Crystal record: TiW2CN2 (P3m1)

The starting structure is that of WN (P-6m2), with 1/3 of the N replaced by C and 1/3 of the W replaced by Ti in one ordered arrangement.

How was it computed?
Structure relaxed by r2SCAN in our DFT code. Relaxed separately: the hybrid HSE06 (our DFT code) and the machine-learned potential PET-OMat-S.

Computing times, on virtual CPUs of a shared Intel Xeon server
Method | k-points | One run
r2SCAN (our DFT code) | 14×14×4 | 90 s on 1 CPU
r2SCAN (VASP) | 14×14×4 | not given
mBEEF (VASP) | 14×14×4 | not given
LAK (VASP) | 14×14×4 | not given
HSE06 (our DFT code) | 11×11×3 | 85 s on 2 CPUs
RPA@PBEsol (VASP) | n/a | not given
PET-OMat-S | n/a | under 1 s on 1 CPU
PBEsol+DMFT (w2dynamics) | 20×20×6 | not given
One run is the wall time to compute the 6-atom cell from scratch, at fixed geometry with those k-points, plus any analysis of its bands, orbitals and charges, which differs between methods. The RPA's time for a cell covers about twenty starts of its program, on the primitive cell and several k-meshes, which count as one run. DMFT's k-points and times are for primitive cells, which can have fewer atoms, and one run covers its bands and all the iterations of its loop.

The formation energy's elemental references include diamond-cubic C. HSE06 tends to make a metal's bands too wide and its moments too large, so a GGA is often nearer to measurement. The density of states is a broadened average over interpolated bands, and can be 20% or more from the value at the Fermi level itself.

Where are the atoms?
data_TiW2CN2
_symmetry_space_group_name_H-M 'P3m1'
_symmetry_Int_Tables_number 156
_cell_length_a 2.885
_cell_length_b 2.885
_cell_length_c 8.46
_cell_angle_alpha 90
_cell_angle_beta 90
_cell_angle_gamma 120
loop_
_atom_site_label
_atom_site_fract_x
_atom_site_fract_y
_atom_site_fract_z
C1 0 0 0.6608
N1 0 0 0.0081
N2 0 0 0.3298
Ti1 0.3333 0.6667 0.8324
W1 0.3333 0.6667 0.1651
W2 0.3333 0.6667 0.5039

What is known of its stability?
At 0 K, PET-OMat-S finds no imaginary vibration in a supercell of 24 atoms. The RPA's numerical error is about 5 meV per atom in a crystal with a clear gap and 15 in one without (40 in a magnetic metal), or at times three times that, so it doesn't resolve smaller differences. In RPA@PBEsol (VASP), at the r2SCAN geometry and so with some strain energy, this crystal's formation energy from the elements is −0.562 eV/atom.

What does the calculation predict?
Method | Formation energy (eV/atom) | Volume per atom (Å³) | Bulk modulus (GPa) | Density of states at E_F (states/eV per atom)
r2SCAN | −0.669 | 10.16 | n/a | 0.36
HSE06 | −0.589 | 10.02 | n/a | 0.26
PET-OMat-S | −0.610 | 10.34 | 315 | n/a

It has no band gap in r2SCAN, and the states at the Fermi level are mainly Ti d and W d. It has none in HSE06 either. Dynamical mean-field theory (PBEsol+DMFT in w2dynamics; U = 4.6 eV and J = 0.57 eV on Ti d; a static U of 6 eV on N p) describes the paramagnet at 600 K. Such results depend on U and J, and some true Mott insulators stay metals. The paramagnet is a Fermi liquid. It has a mass enhancement of 1.1 and no large unscreened d moment.